Relaxed structures: PtF3

In PtF3, a fraction x of the Pt atoms was replaced by Ni. Every composition used one cell of 8 atoms with 2 of these sites, and the atoms and the lattice relaxed.

PtF3 (R-3c), relaxed in AM05 (VASP):
{"group": "R-3c", "cell": {"a": 5.268, "c": 14.347}, "sites": [["F", "18e", 0, 0.3747, 0.75], ["Pt", "6b", 0, 0, 0]]}

PtF3 (R-3c), relaxed in optPBE-vdW (VASP):
{"group": "R-3c", "cell": {"a": 5.06, "c": 14.922}, "sites": [["F", "18e", 0, 0.3408, 0.25], ["Pt", "6b", 0, 0, 0]]}

PtF3 (R-3c), relaxed in HSEsol (our DFT code) (doubtful: it relaxed to a cell whose proportions differ from the given one's by over 8%):
{"group": "R-3c", "cell": {"a": 5.429, "c": 14.033}, "sites": [["F", "18e", 0, 0.4095, 0.75], ["Pt", "6b", 0, 0, 0]]}

PtF3 (R-3c), relaxed in LDA (SIESTA):
{"group": "R-3c", "cell": {"a": 4.781, "c": 14.704}, "sites": [["F", "18e", 0, 0.3244, 0.25], ["Pt", "6b", 0, 0, 0]]}

NiPtF6 (R-3), spin-polarized, relaxed in AM05 (VASP):
{"group": "R-3", "cell": {"a": 4.995, "c": 13.568}, "sites": [["F", "18f", 0.0016, 0.6428, 0.7501], ["Ni", "3b", 0, 0, 0.5], ["Pt", "3a", 0, 0, 0]]}

NiPtF6 (R-3), spin-polarized, relaxed in optPBE-vdW (VASP):
{"group": "R-3", "cell": {"a": 4.951, "c": 13.815}, "sites": [["F", "18f", 0.0023, 0.6599, 0.75], ["Ni", "3b", 0, 0, 0.5], ["Pt", "3a", 0, 0, 0]]}

NiPtF6 (R-3), spin-polarized, relaxed in HSEsol (our DFT code):
{"group": "R-3", "cell": {"a": 4.95, "c": 13.495}, "sites": [["F", "18f", 0.0068, 0.3612, 0.749], ["Ni", "3b", 0, 0, 0.5], ["Pt", "3a", 0, 0, 0]]}

NiPtF6 (R-3), spin-polarized, relaxed in LDA (SIESTA):
{"group": "R-3", "cell": {"a": 4.714, "c": 13.445}, "sites": [["F", "18f", 0.0005, 0.3281, 0.2495], ["Ni", "3b", 0, 0, 0.5], ["Pt", "3a", 0, 0, 0]]}

NiF3 (R-3c), spin-polarized, relaxed in AM05 (VASP):
{"group": "R-3c", "cell": {"a": 4.838, "c": 12.875}, "sites": [["F", "18e", 0, 0.374, 0.75], ["Ni", "6b", 0, 0, 0]]}

NiF3 (R-3c), spin-polarized, relaxed in optPBE-vdW (VASP):
{"group": "R-3c", "cell": {"a": 4.805, "c": 13.117}, "sites": [["F", "18e", 0, 0.3586, 0.25], ["Ni", "6b", 0, 0, 0]]}

NiF3 (R-3c), spin-polarized, relaxed in HSEsol (our DFT code):
{"group": "R-3c", "cell": {"a": 4.841, "c": 12.724}, "sites": [["F", "18e", 0, 0.3852, 0.75], ["Ni", "6b", 0, 0, 0]]}
